Relaxed structures: LuCuSi

Films of LuCuSi with (11-20) faces were cut to different thicknesses. Each has the bulk's composition, and bare surfaces. The in-plane lattice was held at the bulk's, and all atoms relaxed.

The (11-20) surface of LuCuSi (P63/mmc), 4.1 Å film, relaxed in r2SCAN:
12
Lattice="7.2958 0 0 0 7.0332 0 0 0 15.0284" pbc="T T F"
Cu 5.472 1.041 6.44
Cu 1.824 5.992 6.44
Si 1.824 1.35 6.456
Si 5.472 5.683 6.456
Lu 0 3.517 6.852
Lu 3.648 3.517 6.852
Lu 0 0 8.177
Lu 3.648 0 8.177
Si 5.472 2.167 8.572
Cu 1.824 2.475 8.588
Cu 5.472 4.558 8.588
Si 1.824 4.866 8.572

The (11-20) surface of LuCuSi (P63/mmc), 4.1 Å film, relaxed in PBEsol:
12
Lattice="7.1135 0 0 0 7.0248 0 0 0 15.0284" pbc="T T F"
Cu 5.335 1.064 6.444
Cu 1.778 5.961 6.444
Si 1.778 1.324 6.451
Si 5.335 5.7 6.451
Lu 0 3.512 6.825
Lu 3.557 3.512 6.825
Lu 0 0 8.204
Lu 3.557 0 8.204
Si 5.335 2.188 8.577
Cu 1.778 2.449 8.585
Cu 5.335 4.576 8.585
Si 1.778 4.837 8.577

The (11-20) surface of LuCuSi (P63/mmc), 6.1 Å film, relaxed in r2SCAN:
18
Lattice="7.2958 0 0 0 7.0332 0 0 0 17.0567" pbc="T T F"
Si 1.824 1.295 6.39
Si 5.472 5.738 6.39
Cu 5.472 1.024 6.596
Lu 0 3.517 6.607
Lu 3.648 3.517 6.607
Cu 1.824 6.009 6.596
Lu 0 0 8.528
Lu 3.648 0 8.528
Cu 1.824 2.295 8.528
Si 5.472 2.379 8.528
Si 1.824 4.654 8.528
Cu 5.472 4.738 8.528
Cu 5.472 1.024 10.461
Lu 0 3.517 10.45
Lu 3.648 3.517 10.45
Cu 1.824 6.009 10.461
Si 1.824 1.295 10.667
Si 5.472 5.738 10.667

The (11-20) surface of LuCuSi (P63/mmc), 6.1 Å film, relaxed in PBEsol:
18
Lattice="7.1135 0 0 0 7.0248 0 0 0 17.0567" pbc="T T F"
Si 1.778 1.256 6.399
Si 5.335 5.769 6.399
Cu 5.335 1.068 6.571
Lu 0 3.512 6.578
Lu 3.557 3.512 6.578
Cu 1.778 5.957 6.571
Lu 0 0 8.528
Lu 3.557 0 8.528
Cu 1.778 2.295 8.528
Si 5.335 2.366 8.528
Si 1.778 4.659 8.528
Cu 5.335 4.73 8.528
Cu 5.335 1.068 10.486
Lu 0 3.512 10.479
Lu 3.557 3.512 10.479
Cu 1.778 5.957 10.486
Si 1.778 1.256 10.657
Si 5.335 5.769 10.657

The (11-20) surface of LuCuSi (P63/mmc), 8.1 Å film, relaxed in r2SCAN:
24
Lattice="7.2958 0 0 0 7.0332 0 0 0 19.0851" pbc="T T F"
Si 1.824 1.335 6.462
Si 5.472 5.698 6.462
Cu 5.472 0.992 6.56
Cu 1.824 6.041 6.56
Lu 0 3.517 6.681
Lu 3.648 3.517 6.681
Lu 0 0 8.447
Lu 3.648 0 8.447
Si 5.472 2.345 8.496
Si 1.824 4.688 8.496
Cu 1.824 2.353 8.616
Cu 5.472 4.681 8.616
Cu 5.472 1.164 10.469
Cu 1.824 5.869 10.469
Si 1.824 1.172 10.589
Lu 0 3.517 10.638
Lu 3.648 3.517 10.638
Si 5.472 5.861 10.589
Lu 0 0 12.404
Lu 3.648 0 12.404
Cu 1.824 2.524 12.525
Cu 5.472 4.509 12.525
Si 5.472 2.181 12.624
Si 1.824 4.852 12.624

The (11-20) surface of LuCuSi (P63/mmc), 8.1 Å film, relaxed in PBEsol:
24
Lattice="7.1135 0 0 0 7.0248 0 0 0 19.0851" pbc="T T F"
Si 1.778 1.311 6.456
Si 5.335 5.714 6.456
Cu 5.335 1.016 6.555
Lu 0 3.512 6.65
Lu 3.557 3.512 6.65
Cu 1.778 6.008 6.555
Lu 0 0 8.456
Lu 3.557 0 8.456
Si 5.335 2.346 8.501
Si 1.778 4.679 8.501
Cu 1.778 2.344 8.605
Cu 5.335 4.681 8.605
Cu 5.335 1.169 10.48
Cu 1.778 5.856 10.48
Si 1.778 1.167 10.584
Lu 0 3.512 10.629
Lu 3.557 3.512 10.629
Si 5.335 5.858 10.584
Lu 0 0 12.435
Lu 3.557 0 12.435
Cu 1.778 2.496 12.53
Cu 5.335 4.529 12.53
Si 5.335 2.202 12.629
Si 1.778 4.823 12.629
